Y2AuAlTe5 (P3m1)

The starting structure is that of Ge2Sb2Te5 (P-3m1), with Sb replaced by Y and Ge replaced by equal parts of Au and Al in one ordered arrangement.

Structure relaxed by rev-vdW-DF2 in the program VASP.

Computing times, on virtual CPUs of a shared server
Method | k-points | One run
rev-vdW-DF2 (VASP) | 9×9×2 | 2.5 min on 4 CPUs
One run is the wall time to compute the 9-atom cell from scratch, at fixed geometry with those k-points, plus any analysis of its bands, orbitals and charges, which differs between methods.

A machine-learned potential finds that this structure, once disturbed, distorts and gains at least 7 meV per atom. The density of states is a broadened average over interpolated bands, and can be 20% or more from the value at the Fermi level itself. The k-mesh alone can make changes of about 3% in the density of states, so its trend here is hardly resolved.

Property | rev-vdW-DF2
Formation energy (eV/atom) | −0.774
Volume per atom (Å³) | 29.69
Density of states at E_F (states/eV per atom) | 0.24

It has no band gap in rev-vdW-DF2.

The crystal is trigonal (P3m1). Its primitive cell in POSCAR format:
Y2AuAlTe5
1.0
2.1239 0 3.6786
-4.2477 0 0
0 -17.0992 0
Al Y Te Au
1 2 5 1
Direct
0.3333 0.6667 0.9124
0 0 0.6885
0 0 0.306
0 0 0.9979
0.6667 0.3333 0.811
0.3333 0.6667 0.1887
0.3333 0.6667 0.5923
0.6667 0.3333 0.4048
0.6667 0.3333 0.0984